Monoclinic La2Cr2O7 from first principles

The starting structure is that of Y2Fe2O7 (Fd-3m), with Fe replaced by Cr, and Y replaced by La.

VASP relaxed the atoms and the lattice in PBE+U, with PBE PAW potentials (O, Cr_pv, La), a 520 eV cutoff, Gaussian smearing of 0.05 eV, U = 3.7 eV on Cr d and 4×4×4 k-points along the computed cell's own vectors. r2SCAN was run once at that geometry, with no U, from the same starting spins. Its potential for Cr has the 3p shell in the core. The spins are collinear and spin–orbit coupling is left out, so no moment has an orbital part. An atom's moment is the part within a sphere round it, so the atoms' moments needn't add up to the cell's. In a test, such moments on V to Ni lay typically 0.2 to 0.4 μB from measured ordered moments. In a test, a search of spin orders like the one below ended with antiparallel spins for three in four known antiferromagnets, and with parallel ones for seven in eight ferromagnets.

Computing times, on virtual CPUs of a shared Intel Xeon server
Method | k-points | Work | Runs | Total CPU time
PBE+U (VASP) | 4×4×4 | 1 cell of 22 atoms, relaxed | 21 | 32 h
r2SCAN (VASP) | 4×4×4 | 1 cell of 22 atoms, fixed geometry | 1 | 2.8 h
A total includes any relaxation, mostly from another method's geometry, and further runs for band edges, spin states, other properties or references, whose cells and meshes can differ.

The relaxed crystal lies within 0.1 Å of the higher symmetry I41/a. In a test of crystals so near a higher symmetry, about one in twenty had stopped over 1 meV per atom short of its minimum. The PBE+U formation energy is against the pure elements, each relaxed by the same method but with no U on Cr. It includes the fitted corrections of Wang et al. (2021) that the Materials Project uses: −0.687 eV for each O and −1.999 eV for each Cr. In a test on known compounds, such values lay typically 0.05 eV per atom from measured enthalpies, and over 0.18 in one case of ten. It doesn't show whether the crystal is stable against other compounds.

The crystal is monoclinic (Cc). Its 22-atom cell in JSON:
{"lattice_angstrom": [[0.0003, 5.1916, 5.2012], [5.2008, 0.0, 5.2015], [5.2005, 5.1916, 0.0003]], "species": ["O", "O", "O", "O", "O", "O", "O", "O", "O", "O", "O", "O", "O", "O", "Cr", "Cr", "Cr", "Cr", "La", "La", "La", "La"], "fractional": [[0.7487, 0.75, 0.7501], [0.4987, 0.5, 0.5001], [0.0491, 0.4495, 0.0524], [0.8003, 0.1968, 0.8014], [0.0546, 0.0488, 0.4539], [0.4398, 0.0574, 0.0469], [0.0488, 0.4533, 0.4413], [0.453, 0.4408, 0.0568], [0.4474, 0.0497, 0.4485], [0.2019, 0.7953, 0.809], [0.8075, 0.1946, 0.2], [0.1964, 0.8022, 0.1997], [0.7949, 0.8086, 0.1942], [0.192, 0.2018, 0.7958], [0.1265, 0.1237, 0.6242], [0.1232, 0.6242, 0.1257], [0.6246, 0.1256, 0.1223], [0.123, 0.1244, 0.1255], [0.6201, 0.63, 0.1251], [0.6224, 0.1251, 0.6209], [0.1236, 0.6264, 0.6287], [0.6279, 0.6196, 0.6264]]}

Spin moments in μB, in the same order of atoms:
PBE+U: 0.00 0.00 −0.07 −0.07 −0.08 −0.08 −0.09 −0.09 −0.07 −0.08 −0.08 −0.07 −0.08 −0.09 2.23 2.23 2.23 2.23 0.00 0.00 0.00 0.00
r2SCAN: 0.00 0.00 −0.06 −0.06 −0.08 −0.08 −0.08 −0.08 −0.06 −0.08 −0.08 −0.06 −0.08 −0.08 2.19 2.20 2.20 2.20 0.00 0.00 0.00 0.00

Property | Method and value
Net spin moment of the 22-atom cell | PBE+U gives 8.00 μB, r2SCAN gives 8.00 μB
Formation energy | PBE+U gives −2.882 eV/atom
Volume | PBE+U gives 12.77 Å³ per atom

In PBE+U the state given has parallel spins, and a gap at the computed k-points. Its spins started with sizes of 4 μB on Cr. The crystal was first relaxed from a start with parallel spins, and two other patterns of signs were then tried at that geometry. The first state was taken further. The nearest other had antiparallel spins that don't cancel, with a net moment of 4.05 μB for this cell, and lay 95 meV per atom of Cr above it. An order that wasn't tried may lie lower. While the symmetry was kept, the lowest of these states had partly filled d levels and no gap. So it was relaxed again with no symmetry, which lets the d orbitals fill otherwise. That lowered it by 29 meV per atom, and gave the structure and values here. The orders weren't compared again. Any distortions of under 0.02 Å were then averaged out. The crystal started in the space group Fd-3m and ended in Cc. That change may belong to this one state at 0 K, and need not be seen in a sample.